Relaxed structures: NaErO2

The amount of Ce in NaErO2 was varied, by putting it in place of one Er atom in cells of 28 and 16 atoms. In each cell the atoms and the lattice relaxed.

NaErO2 (R-3m), spin-polarized, relaxed in AM05+U (VASP):
{"group": "R-3m", "cell": {"a": 3.362, "c": 16.589}, "sites": [["Er", "3b", 0, 0, 0.5], ["Na", "3a", 0, 0, 0], ["O", "6c", 0, 0, 0.2365]]}

NaErO2 (R-3m), spin-polarized, relaxed in r2SCAN (our DFT code):
{"group": "R-3m", "cell": {"a": 3.375, "c": 16.448}, "sites": [["Er", "3b", 0, 0, 0.5], ["Na", "3a", 0, 0, 0], ["O", "6c", 0, 0, 0.2374]]}

NaErO2 (R-3m), spin-polarized, relaxed in MS1 (VASP):
{"group": "R-3m", "cell": {"a": 3.38, "c": 16.475}, "sites": [["Er", "3b", 0, 0, 0.5], ["Na", "3a", 0, 0, 0], ["O", "6c", 0, 0, 0.2374]]}

Ce substituting for Er in NaErO2 (R-3m), 25% Ce, spin-polarized, relaxed in PBEsol (our DFT code):
{"group": "R-3m", "cell": {"a": 6.81, "c": 16.512}, "sites": [["Ce", "3a", 0, 0, 0], ["Er", "9e", 0, 0.5, 0], ["Na", "3b", 0, 0, 0.5], ["Na", "9d", 0, 0.5, 0.5], ["O", "6c", 0, 0, 0.2625], ["O", "18h", 0.0017, 0.5009, 0.7377]]}
